Tetragonal Ba3SrIn4N4 from first principles

This crystal was modelled from SrInN (P4/nmm) by replacing 75% of the Sr by Ba in an ordered pattern.

We optimised the atoms and lattice with plane-wave r2SCAN, keeping the symmetry. For comparison we relaxed it with the hybrid HSE06, PBEsol and the machine-learned potential PET-OMAD-S.

Computing times, on virtual CPUs of a shared AMD EPYC server
Method | k-points | One run
r2SCAN | 6×6×6 | 98 s on 1 CPU
PBEsol | 6×6×6 | 57 s on 1 CPU
r2SCAN+SOC | 6×6×6 | 94 s on 2 CPUs
HSE06 | 6×6×6 | 66 s on 8 CPUs
PET-OMAD-S | n/a | under 1 s on 1 CPU
One run is the wall time to compute the 12-atom cell from scratch, at fixed geometry with those k-points, plus any analysis of its bands, orbitals and charges, which differs between methods.

HSE06 tends to make a metal's bands too wide and its moments too large, so a GGA is often nearer to measurement. The density of states is a broadened average over interpolated bands, and can be 20% or more from the value at the Fermi level itself.

Tetragonal, I4mm (No. 107), with a = 5.735 Å, c = 16.946 Å
N 4b (0, 1/2, 0.1637), 2a (0, 0, 0.3329), 2a (0, 0, 0.8405)
Ba 4b (0, 1/2, 0.3230), 2a (0, 0, 0.6771)
Sr 2a (0, 0, 0.1751)
In 4b (0, 1/2, 0.0415), 2a (0, 0, 0.4559), 2a (0, 0, 0.9620)

At 0 K, r2SCAN finds no imaginary vibration at the zone centre. Its r2SCAN energy of mixing from SrInN and BaInN in the P4/nmm structure is +14 meV/atom.

Formation energy (eV/atom): r2SCAN gives −0.520, HSE06 gives −0.338, PBEsol gives −0.439, PET-OMAD-S gives −0.422
Volume per atom (Å³): r2SCAN gives 23.23, HSE06 gives 23.18, PBEsol gives 22.41, PET-OMAD-S gives 22.63
Bulk modulus (GPa): PBEsol gives 55, PET-OMAD-S gives 53
Density of states within 0.4 eV of E_F (states/eV per atom): r2SCAN gives 0.21, HSE06 gives 0.17, PBEsol gives 0.23
Shear modulus (GPa): PBEsol gives 28, PET-OMAD-S gives 13
Debye temperature from elasticity (K): PBEsol gives 247, PET-OMAD-S gives 174

It has no band gap in r2SCAN, and the states at the Fermi level are mainly N p and In p. It has none in HSE06 either.